Relaxed structures: VTiO3

In VTiO3 at 4 GPa, every V atom was replaced by Al, Sc, Sb or La. Each began in the structure of VTiO3, and the atoms and the lattice relaxed at 4 GPa within its symmetry.

AlTiO3 (Pm-3m), at 4 GPa, relaxed in PBEsol (VASP):
{"group": "Pm-3m", "cell": {"a": 3.793}, "sites": [["Al", "1a", 0, 0, 0], ["O", "3c", 0, 0.5, 0.5], ["Ti", "1b", 0.5, 0.5, 0.5]]}

SbTiO3 (Pm-3m), at 4 GPa, relaxed in PBEsol (VASP):
{"group": "Pm-3m", "cell": {"a": 3.871}, "sites": [["O", "3c", 0, 0.5, 0.5], ["Sb", "1a", 0, 0, 0], ["Ti", "1b", 0.5, 0.5, 0.5]]}
